Cs2LiTe3 (Cmcm)

Cs2LiTe3 was modelled from Na2LiS3 (Amm2; itself made from NaS by substitution) by replacing S by Te, then replacing Na by Cs.

We optimised the atoms and lattice with plane-wave PBEsol in VASP, keeping the symmetry. For comparison we relaxed it with the machine-learned potential PET-OMat-S.

Computing times, on virtual CPUs of a shared server
Method | k-points | One run
PBEsol (VASP) | 6×5×5 | 3.5 min on 6 CPUs
r2SCAN (VASP) | 6×5×5 | 8.4 min on 6 CPUs
PET-OMat-S | n/a | 1.3 s on 1 CPU
One run is the wall time to compute the 12-atom cell from scratch, at fixed geometry with those k-points, plus any analysis of its bands, orbitals and charges, which differs between methods.

An atom moved by 1.6 Å as the cell relaxed, so its bonds may not be those that it was built with. The cell's proportions changed by 35% as it relaxed. A machine-learned potential finds that this structure, once disturbed, distorts and gains at least 31 meV per atom. The density of states is a broadened average over interpolated bands, and can be 20% or more from the value at the Fermi level itself. The orbitals' densities at the program's own Fermi level add up to more than the PBEsol density of states. Two such values in three are over 10% too low, and some by half.

Property | PBEsol | PET-OMat-S
Formation energy (eV/atom) | −0.759 | −0.798
Volume per atom (Å³) | 45.07 | 48.15
Density of states within 0.4 eV of E_F (states/eV per atom) | 0.42 | n/a

It has no band gap in PBEsol, and the states at the Fermi level are mainly Te p.

At 0 K, PET-OMat-S finds it unstable, with imaginary vibration at the zone centre (down to 167i cm⁻¹).

{"space_group": "Cmcm (No. 63)", "abc_angstrom": [15.904, 11.085, 6.135], "angles": [90, 90, 90], "sites": [["Li", "4c", 0, 0.0368, 0.25], ["Cs", "8g", 0.3321, 0.1834, 0.25], ["Te", "4b", 0, 0.5, 0], ["Te", "8e", 0.1468, 0, 0]]}